Relaxed structures: CdHg3S3Se

In CdHg3S3Se, every Cd atom was replaced by Mg or Zn. Each began in the structure of CdHg3S3Se, and the atoms and the lattice relaxed within its symmetry.

CdHg3S3Se (R3m), relaxed in PBEsol (VASP):
{"group": "R3m", "cell": {"a": 4.199, "c": 41.16}, "sites": [["Cd", "3a", 0, 0, 0.2511], ["Hg", "3a", 0, 0, 0.503], ["Hg", "3a", 0, 0, 0.7471], ["Hg", "3a", 0, 0, 0.9987], ["S", "3a", 0, 0, 0.1895], ["S", "3a", 0, 0, 0.6855], ["S", "3a", 0, 0, 0.9366], ["Se", "3a", 0, 0, 0.4385]]}

CdHg3S3Se (R3m), relaxed in LDA (our DFT code):
{"group": "R3m", "cell": {"a": 4.143, "c": 40.624}, "sites": [["Cd", "3a", 0, 0, 0.7489], ["Hg", "3a", 0, 0, 0.0013], ["Hg", "3a", 0, 0, 0.253], ["Hg", "3a", 0, 0, 0.4969], ["S", "3a", 0, 0, 0.0634], ["S", "3a", 0, 0, 0.3145], ["S", "3a", 0, 0, 0.8105], ["Se", "3a", 0, 0, 0.5614]]}

CdHg3S3Se (R3m), relaxed in GAM (VASP):
{"group": "R3m", "cell": {"a": 4.34, "c": 42.589}, "sites": [["Cd", "3a", 0, 0, 0.7488], ["Hg", "3a", 0, 0, 0.0016], ["Hg", "3a", 0, 0, 0.253], ["Hg", "3a", 0, 0, 0.4968], ["S", "3a", 0, 0, 0.0635], ["S", "3a", 0, 0, 0.3147], ["S", "3a", 0, 0, 0.81], ["Se", "3a", 0, 0, 0.5616]]}

MgHg3S3Se (R3m), relaxed in PBEsol (VASP):
{"group": "R3m", "cell": {"a": 4.175, "c": 40.665}, "sites": [["Hg", "3a", 0, 0, 0.003], ["Hg", "3a", 0, 0, 0.2529], ["Hg", "3a", 0, 0, 0.4955], ["Mg", "3a", 0, 0, 0.7483], ["S", "3a", 0, 0, 0.0659], ["S", "3a", 0, 0, 0.3152], ["S", "3a", 0, 0, 0.8086], ["Se", "3a", 0, 0, 0.5607]]}

MgHg3S3Se (R3m), relaxed in LDA (our DFT code):
{"group": "R3m", "cell": {"a": 4.124, "c": 40.144}, "sites": [["Hg", "3a", 0, 0, 0.5045], ["Hg", "3a", 0, 0, 0.7471], ["Hg", "3a", 0, 0, 0.9971], ["Mg", "3a", 0, 0, 0.2517], ["S", "3a", 0, 0, 0.1913], ["S", "3a", 0, 0, 0.6848], ["S", "3a", 0, 0, 0.9342], ["Se", "3a", 0, 0, 0.4393]]}

MgHg3S3Se (R3m), relaxed in GAM (VASP):
{"group": "R3m", "cell": {"a": 4.281, "c": 42.067}, "sites": [["Hg", "3a", 0, 0, 0.5048], ["Hg", "3a", 0, 0, 0.7468], ["Hg", "3a", 0, 0, 0.9962], ["Mg", "3a", 0, 0, 0.2514], ["S", "3a", 0, 0, 0.193], ["S", "3a", 0, 0, 0.6846], ["S", "3a", 0, 0, 0.9336], ["Se", "3a", 0, 0, 0.4396]]}

ZnHg3S3Se (R3m), relaxed in LDA (our DFT code):
{"group": "R3m", "cell": {"a": 4.043, "c": 40.255}, "sites": [["Hg", "3a", 0, 0, 0.5052], ["Hg", "3a", 0, 0, 0.7461], ["Hg", "3a", 0, 0, 0.995], ["S", "3a", 0, 0, 0.1943], ["S", "3a", 0, 0, 0.6848], ["S", "3a", 0, 0, 0.9327], ["Se", "3a", 0, 0, 0.4408], ["Zn", "3a", 0, 0, 0.2511]]}

ZnHg3S3Se (R3m), relaxed in GAM (VASP):
{"group": "R3m", "cell": {"a": 4.243, "c": 42.022}, "sites": [["Hg", "3a", 0, 0, 0.0049], ["Hg", "3a", 0, 0, 0.2536], ["Hg", "3a", 0, 0, 0.4946], ["S", "3a", 0, 0, 0.067], ["S", "3a", 0, 0, 0.3153], ["S", "3a", 0, 0, 0.8055], ["Se", "3a", 0, 0, 0.5595], ["Zn", "3a", 0, 0, 0.7495]]}

ZnHg3S3Se (R3m), relaxed in r2SCAN (our DFT code):
{"group": "R3m", "cell": {"a": 4.119, "c": 41.061}, "sites": [["Hg", "3a", 0, 0, 0.5049], ["Hg", "3a", 0, 0, 0.7463], ["Hg", "3a", 0, 0, 0.9949], ["S", "3a", 0, 0, 0.1944], ["S", "3a", 0, 0, 0.685], ["S", "3a", 0, 0, 0.9329], ["Se", "3a", 0, 0, 0.4407], ["Zn", "3a", 0, 0, 0.2508]]}

MgHg3S3Se (R3m), held on the lattice of CdHg3S3Se, relaxed in PBEsol (VASP):
{"group": "R3m", "cell": {"a": 4.199, "c": 41.16}, "sites": [["Hg", "3a", 0, 0, 0.0029], ["Hg", "3a", 0, 0, 0.2529], ["Hg", "3a", 0, 0, 0.4958], ["Mg", "3a", 0, 0, 0.7485], ["S", "3a", 0, 0, 0.0655], ["S", "3a", 0, 0, 0.3149], ["S", "3a", 0, 0, 0.8086], ["Se", "3a", 0, 0, 0.5608]]}

MgHg3S3Se (R3m), held on the lattice of CdHg3S3Se, relaxed in LDA (our DFT code):
{"group": "R3m", "cell": {"a": 4.143, "c": 40.621}, "sites": [["Hg", "3a", 0, 0, 0.0028], ["Hg", "3a", 0, 0, 0.253], ["Hg", "3a", 0, 0, 0.4958], ["Mg", "3a", 0, 0, 0.7485], ["S", "3a", 0, 0, 0.0654], ["S", "3a", 0, 0, 0.3149], ["S", "3a", 0, 0, 0.8087], ["Se", "3a", 0, 0, 0.5608]]}

MgHg3S3Se (R3m), held on the lattice of CdHg3S3Se, relaxed in GAM (VASP):
{"group": "R3m", "cell": {"a": 4.34, "c": 42.587}, "sites": [["Hg", "3a", 0, 0, 0.5049], ["Hg", "3a", 0, 0, 0.7469], ["Hg", "3a", 0, 0, 0.9963], ["Mg", "3a", 0, 0, 0.2512], ["S", "3a", 0, 0, 0.193], ["S", "3a", 0, 0, 0.6846], ["S", "3a", 0, 0, 0.9337], ["Se", "3a", 0, 0, 0.4394]]}

MgHg3S3Se (R3m), held on the lattice of CdHg3S3Se, relaxed in r2SCAN (our DFT code):
{"group": "R3m", "cell": {"a": 4.227, "c": 41.429}, "sites": [["Hg", "3a", 0, 0, 0.003], ["Hg", "3a", 0, 0, 0.2529], ["Hg", "3a", 0, 0, 0.4959], ["Mg", "3a", 0, 0, 0.7486], ["S", "3a", 0, 0, 0.0657], ["S", "3a", 0, 0, 0.315], ["S", "3a", 0, 0, 0.8083], ["Se", "3a", 0, 0, 0.5608]]}
